Relaxed structures: WMoN2

A uniaxial stress strained WMoN2 along [0001]. Positive strain is tensile. Indices refer to the conventional cell of the ordered crystal (P63/mmc). The atoms and the rest of the lattice relaxed, so that the only stress is the imposed one.

WMoN2 (P63/mmc), -1.5% uniaxial strain along [0001], relaxed in PBEsol (VASP):
{"group": "P6_3/mmc", "cell": {"a": 2.843, "c": 11.255}, "sites": [["Mo", "2b", 0, 0, 0.25], ["N", "4f", "1/3", "2/3", 0.1278], ["W", "2a", 0, 0, 0]]}

WMoN2 (P63/mmc), -0.75% uniaxial strain along [0001], relaxed in PBEsol (VASP):
{"group": "P6_3/mmc", "cell": {"a": 2.837, "c": 11.341}, "sites": [["Mo", "2b", 0, 0, 0.25], ["N", "4f", "1/3", "2/3", 0.1279], ["W", "2a", 0, 0, 0]]}

WMoN2 (P63/mmc), +0.75% uniaxial strain along [0001], relaxed in PBEsol (VASP):
{"group": "P6_3/mmc", "cell": {"a": 2.826, "c": 11.513}, "sites": [["Mo", "2b", 0, 0, 0.25], ["N", "4f", "1/3", "2/3", 0.1281], ["W", "2a", 0, 0, 0]]}

WMoN2 (P63/mmc), +1.5% uniaxial strain along [0001], relaxed in PBEsol (VASP):
{"group": "P6_3/mmc", "cell": {"a": 2.821, "c": 11.598}, "sites": [["Mo", "2b", 0, 0, 0.25], ["N", "4f", "1/3", "2/3", 0.1283], ["W", "2a", 0, 0, 0]]}

WMoN2 (P63/mmc), +1.5% uniaxial strain along [0001], other dimensions held, relaxed in PBEsol (VASP):
{"group": "P6_3/mmc", "cell": {"a": 2.832, "c": 11.598}, "sites": [["Mo", "2b", 0, 0, 0.25], ["N", "4f", "1/3", "2/3", 0.1282], ["W", "2a", 0, 0, 0]]}
